Relaxed structures: Cs2AgPbF6

In Cs2AgPbF6, every Ag atom was replaced by Cu or Au. Each began in the structure of Cs2AgPbF6, and the atoms and the lattice relaxed within its symmetry.

Cs2AgPbF6 (Fm-3m), relaxed in PBEsol (our DFT code):
{"group": "Fm-3m", "cell": {"a": 9.178}, "sites": [["Ag", "4b", 0, 0, 0.5], ["Cs", "8c", 0.25, 0.25, 0.25], ["F", "24e", 0, 0, 0.2516], ["Pb", "4a", 0, 0, 0]]}

Cs2AgPbF6 (Fm-3m), relaxed in TM (VASP):
{"group": "Fm-3m", "cell": {"a": 9.179}, "sites": [["Ag", "4a", 0, 0, 0], ["Cs", "8c", 0.25, 0.25, 0.25], ["F", "24e", 0, 0, 0.2481], ["Pb", "4b", 0, 0, 0.5]]}

Cs2AgPbF6 (Fm-3m), relaxed in HSE06 (our DFT code):
{"group": "Fm-3m", "cell": {"a": 9.311}, "sites": [["Ag", "4a", 0, 0, 0], ["Cs", "8c", 0.25, 0.25, 0.25], ["F", "24e", 0, 0, 0.2565], ["Pb", "4b", 0, 0, 0.5]]}

Cs2CuPbF6 (Fm-3m), spin-polarized, unstable to distortion according to a learned potential, relaxed in PBEsol (our DFT code):
{"group": "Fm-3m", "cell": {"a": 8.912}, "sites": [["Cs", "8c", 0.25, 0.25, 0.25], ["Cu", "4a", 0, 0, 0], ["F", "24e", 0, 0, 0.2297], ["Pb", "4b", 0, 0, 0.5]]}

Cs2CuPbF6 (Fm-3m), spin-polarized, unstable to distortion according to a learned potential, relaxed in TM (VASP):
{"group": "Fm-3m", "cell": {"a": 8.918}, "sites": [["Cs", "8c", 0.25, 0.25, 0.25], ["Cu", "4a", 0, 0, 0], ["F", "24e", 0, 0, 0.2295], ["Pb", "4b", 0, 0, 0.5]]}

Cs2AuPbF6 (Fm-3m), unstable to distortion according to a learned potential, relaxed in PBEsol (our DFT code):
{"group": "Fm-3m", "cell": {"a": 9.253}, "sites": [["Au", "4a", 0, 0, 0], ["Cs", "8c", 0.25, 0.25, 0.25], ["F", "24e", 0, 0, 0.2482], ["Pb", "4b", 0, 0, 0.5]]}

Cs2AuPbF6 (Fm-3m), unstable to distortion according to a learned potential, relaxed in TM (VASP):
{"group": "Fm-3m", "cell": {"a": 9.257}, "sites": [["Au", "4a", 0, 0, 0], ["Cs", "8c", 0.25, 0.25, 0.25], ["F", "24e", 0, 0, 0.2484], ["Pb", "4b", 0, 0, 0.5]]}

Cs2AuPbF6 (Fm-3m), unstable to distortion according to a learned potential, relaxed in HSE06 (our DFT code):
{"group": "Fm-3m", "cell": {"a": 9.342}, "sites": [["Au", "4a", 0, 0, 0], ["Cs", "8c", 0.25, 0.25, 0.25], ["F", "24e", 0, 0, 0.2525], ["Pb", "4b", 0, 0, 0.5]]}

Cs2CuPbF6 (Fm-3m), held on the lattice of Cs2AgPbF6, spin-polarized, relaxed in r2SCAN (our DFT code):
{"group": "Fm-3m", "cell": {"a": 9.215}, "sites": [["Cs", "8c", 0.25, 0.25, 0.25], ["Cu", "4a", 0, 0, 0], ["F", "24e", 0, 0, 0.228], ["Pb", "4b", 0, 0, 0.5]]}

Cs2CuPbF6 (Fm-3m), held on the lattice of Cs2AgPbF6, spin-polarized, relaxed in PBEsol (our DFT code):
{"group": "Fm-3m", "cell": {"a": 9.178}, "sites": [["Cs", "8c", 0.25, 0.25, 0.25], ["Cu", "4a", 0, 0, 0], ["F", "24e", 0, 0, 0.2293], ["Pb", "4b", 0, 0, 0.5]]}
